Crystal record: LaRh2P (Cmmm)

The starting structure is a calculated one from the Alexandria database (agm005752378).

The geometry is from PBEsol (VASP, 450 eV cutoff) under symmetry constraints. Single-point runs followed with the hybrid HSE06 (VASP). Values from the machine-learned potential MACE-MPA-0 and r2SCAN (VASP) follow a separate relaxation.

Computing times, on virtual CPUs of a shared Intel Xeon server
Method | k-points | One run
PBEsol (VASP) | 10×10×10 | 2.7 min on 8 CPUs
r2SCAN (VASP) | 10×10×10 | 2.4 min on 16 CPUs
MS0 (VASP) | 10×10×10 | 2.3 min on 16 CPUs
HSE06 (VASP) | 8×8×8 | 1.9 h on 16 CPUs
MACE-MPA-0 | n/a | under 1 s on 1 CPU
One run is the wall time to compute the 8-atom cell from scratch, at fixed geometry with those k-points, plus any analysis of its bands, orbitals and charges, which differs between methods. HSE06 (VASP) takes its exact exchange from every second k-point along each axis.

The formation energy's elemental references include orthorhombic P. HSE06 tends to make a metal's bands too wide and its moments too large, so a GGA is often nearer to measurement. The density of states is a broadened average over interpolated bands, and can be 20% or more from the value at the Fermi level itself.

data_LaRh2P
_symmetry_space_group_name_H-M 'Cmmm'
_symmetry_Int_Tables_number 65
_cell_length_a 3.974
_cell_length_b 17.91
_cell_length_c 4.013
_cell_angle_alpha 90
_cell_angle_beta 90
_cell_angle_gamma 90
loop_
_atom_site_label
_atom_site_fract_x
_atom_site_fract_y
_atom_site_fract_z
P1 0 0.0765 0.5
Rh1 0 0 0
Rh2 0 0.5 0.5
Rh3 0 0.2038 0.5
La1 0 0.3547 0

Formation energy (eV/atom): PBEsol gives −1.049, MACE-MPA-0 gives −1.050
Volume per atom (Å³): PBEsol gives 17.85, MACE-MPA-0 gives 18.51, r2SCAN gives 18.35
Bulk modulus (GPa): MACE-MPA-0 gives 143
Density of states at E_F (states/eV per atom): PBEsol gives 0.49, HSE06 gives 0.28, r2SCAN gives 0.49

It has no band gap in PBEsol. It has none in HSE06 either.

At 0 K, MACE-MPA-0 finds no imaginary vibration in a supercell of 32 atoms.